Relaxed structures: HfTaC2

The amount of N in HfTaC2 was varied, by putting it in place of one C atom in cells of 28, 16 and 8 atoms. In each cell the atoms and the lattice relaxed.

N substituting for C in HfTaC2 (R-3m), 7.14% N, relaxed in LDA (VASP):
{"group": "R3", "cell": {"a": 8.387, "c": 15.591}, "sites": [["C", "3a", 0, 0, 0.6755], ["C", "9b", 0.0469, 0.8091, 0.3423], ["C", "9b", 0.0483, 0.8092, 0.8481], ["C", "9b", 0.142, 0.4287, 0.6759], ["C", "9b", 0.1423, 0.4276, 0.1815], ["Hf", "3a", 0, 0, 0.4285], ["Hf", "9b", 0.0466, 0.8089, 0.0948], ["Hf", "9b", 0.1429, 0.4284, 0.4287], ["N", "3a", 0, 0, 0.1804], ["Ta", "3a", 0, 0, 0.9282], ["Ta", "9b", 0.0466, 0.8084, 0.5951], ["Ta", "9b", 0.1397, 0.4258, 0.9295]]}

N substituting for C in HfTaC2 (R-3m), 12.5% N, relaxed in LDA (VASP):
{"group": "R3m", "cell": {"a": 6.335, "c": 15.57}, "sites": [["C", "3a", 0, 0, 0.7523], ["C", "9b", 0.1667, 0.3335, 0.0862], ["C", "9b", 0.1669, 0.3338, 0.5805], ["Hf", "3a", 0, 0, 0.0003], ["Hf", "9b", 0.167, 0.334, 0.3336], ["N", "3a", 0, 0, 0.2481], ["Ta", "3a", 0, 0, 0.5001], ["Ta", "9b", 0.004, 0.502, 0.4994]]}

N substituting for C in HfTaC2 (R-3m), 25% N, relaxed in LDA (VASP):
8
Lattice="1.5805 2.7375 0 -1.5805 2.7375 0 1.5805 -0.9125 10.3544" pbc="T T T"
N 0 3.65 1.319
Ta 0 1.825 2.6
C 1.581 2.738 3.815
Hf 0 3.65 5.17
C 0 1.825 6.518
Ta 1.581 2.738 7.778
C 1.581 0.913 9.048
Hf 0 1.825 10.347
